Crystal record: PtIn4 (P4/nbm)

The starting structure is a calculated one, made by putting other elements into a structure from the Materials Project or the Crystallography Open Database and relaxing it with the learned potential PET-OMat.

Method
Structure relaxed by PBEsol in the program VASP. Relaxed separately: the machine-learned potential PET-OMat-S.

Computing times, on virtual CPUs of a shared Intel Xeon server
Method | k-points | One run
PBEsol (VASP) | 5×5×5 | 1.9 min on 1 CPU
r2SCAN (VASP) | 5×5×5 | 2.9 min on 2 CPUs
v2-sregTM (VASP) | 5×5×5 | 6.7 min on 2 CPUs
HSE06 (VASP) | 6×6×6 | 36 min on 16 CPUs
PET-OMat-S | n/a | under 1 s on 1 CPU
One run is the wall time to compute the 10-atom cell from scratch, at fixed geometry with those k-points, plus any analysis of its bands, orbitals and charges, which differs between methods. HSE06 (VASP) takes its exact exchange from every second k-point along each axis.

PBEsol: This metal's shear constants change too much with the k-mesh or smearing to give. The density of states is a broadened average over interpolated bands, and can be 20% or more from the value at the Fermi level itself.

Structure
The crystal is tetragonal (P4/nbm). Its primitive cell in POSCAR format:
PtIn4
1.0
6.3233 0 0
0 6.3233 0
0 0 5.7974
In Pt
8 2
Direct
0.8165 0.6835 0.2636
0.6835 0.8165 0.7364
0.3165 0.8165 0.2636
0.1835 0.6835 0.7364
0.1835 0.3165 0.2636
0.3165 0.1835 0.7364
0.6835 0.1835 0.2636
0.8165 0.3165 0.7364
0 0 0
0.5 0.5 0

Properties
Formation energy (eV/atom): PBEsol gives −0.254, PET-OMat-S gives −0.263
Volume per atom (Å³): PBEsol gives 23.18, PET-OMat-S gives 24.87
Bulk modulus (GPa): PBEsol gives 62, PET-OMat-S gives 53
Density of states at E_F (states/eV per atom): PBEsol gives 0.38
Highest phonon at Γ (cm⁻¹): PBEsol gives 150, PET-OMat-S gives 139

It has no band gap in PBEsol. It has none in HSE06 either. With 6×6×7 k-points in place of 5×5×5, PBEsol gives a density of states at E_F of 0.42 states/eV per atom.

Stability
At 0 K, PET-OMat-S finds no imaginary vibration in a supercell of 80 atoms.